Relaxed structures: Tb3Mn3Ga2Si

In Tb3Mn3Ga2Si, one Ga atom in 6 was replaced by Al, Ge or Cd. All runs used one cell of 27 atoms, in which the atoms and the lattice relaxed.

Tb3Mn3Ga2Si (P31m), spin-polarized, relaxed in PBEsol:
{"group": "P31m", "cell": {"a": 6.925, "c": 3.893}, "sites": [["Ga", "2b", "1/3", "2/3", 0.4998], ["Mn", "3c", 0, 0.2151, 0.5002], ["Si", "1a", 0, 0, 0.0003], ["Tb", "3c", 0, 0.5945, 0.9998]]}

Al substituting for Ga in Tb3Mn3Ga2Si (P31m), 1 in 6, spin-polarized, relaxed in PBEsol:
{"group": "R3", "cell": {"a": 12.002, "c": 11.708}, "sites": [["Al", "3a", 0, 0, 0.4989], ["Ga", "3a", 0, 0, 0.1678], ["Ga", "3a", 0, 0, 0.8336], ["Ga", "9b", 0.0027, 0.6668, 0.1667], ["Mn", "9b", 0.0706, 0.4761, 0.8329], ["Mn", "9b", 0.0711, 0.2612, 0.834], ["Mn", "9b", 0.0716, 0.2609, 0.4995], ["Si", "9b", 0.0002, 0.3323, 0.6666], ["Tb", "9b", 0.1972, 0.7291, 0.3357], ["Tb", "9b", 0.1974, 0.7311, 0.9971], ["Tb", "9b", 0.1979, 0.7296, 0.6674]]}
